Computed properties of Au2In2SeS3 (C2)

Au2In2SeS3 was modelled from CuInSe2 (I-42d) by replacing 75% of the Se by S in an ordered pattern, then replacing Cu by Au.

Method
r2SCAN: meta-GGA DFT (our DFT code), gave the structure
PBE0: hybrid DFT (our DFT code), at the r2SCAN geometry
PBEsol: plane-wave DFT (our DFT code), relaxed for itself

Computing times, on virtual CPUs of a shared Intel Xeon (Granite Rapids) server
Method | k-points | One run
r2SCAN (our DFT code) | 5×5×5 | 2 min on 2 CPUs
r2SCAN (GPAW) | 5×5×5 | not given
PBEsol (our DFT code) | 5×5×5 | 2.8 min on 1 CPU
r2SCAN+D3(BJ)-ATM (our DFT code) | 5×5×5 | 84 s on 1 CPU
PBE0 (our DFT code) | 3×3×3 | 5.5 min on 1 CPU
One run is the wall time to compute the 8-atom cell from scratch, at fixed geometry with those k-points, plus any analysis of its bands, orbitals and charges, which differs between methods.

An atom moved by 0.9 Å as the cell relaxed, so its bonds may not be those that it was built with. The formation energy's elemental references include the S8 molecule.

Structure
data_Au2In2SeS3
_symmetry_space_group_name_H-M 'C2'
_symmetry_Int_Tables_number 5
_cell_length_a 12.687
_cell_length_b 5.968
_cell_length_c 6.168
_cell_angle_alpha 90
_cell_angle_beta 119
_cell_angle_gamma 90
loop_
_atom_site_label
_atom_site_fract_x
_atom_site_fract_y
_atom_site_fract_z
Au1 0.131 0.1285 0.1939
S1 0.2644 0.4188 0.2564
Se1 0 0.3477 0.5
S2 0 0.8276 0
In1 0.3692 0.1151 0.15

In has 3 S at 2.52 to 2.59 and 1 Se at 2.55 Å.

Properties
Property | Method and value
Band gap (eV) | r2SCAN gives 1.74, PBE0 gives 2.92, PBEsol gives 0.94
Formation energy (eV/atom) | r2SCAN gives −0.455, PBEsol gives −0.314
Volume per atom (Å³) | r2SCAN gives 25.53, PBEsol gives 23.79
Bulk modulus (GPa) | r2SCAN gives 23, PBEsol gives 33
Harmonic-mean electron mass (m_e) | r2SCAN gives 0.507, PBEsol gives 0.400
Shear modulus (GPa) | r2SCAN gives 12, PBEsol gives 15

In r2SCAN the gap is indirect.

Stability
At 0 K, PBEsol finds no imaginary vibration at the zone centre.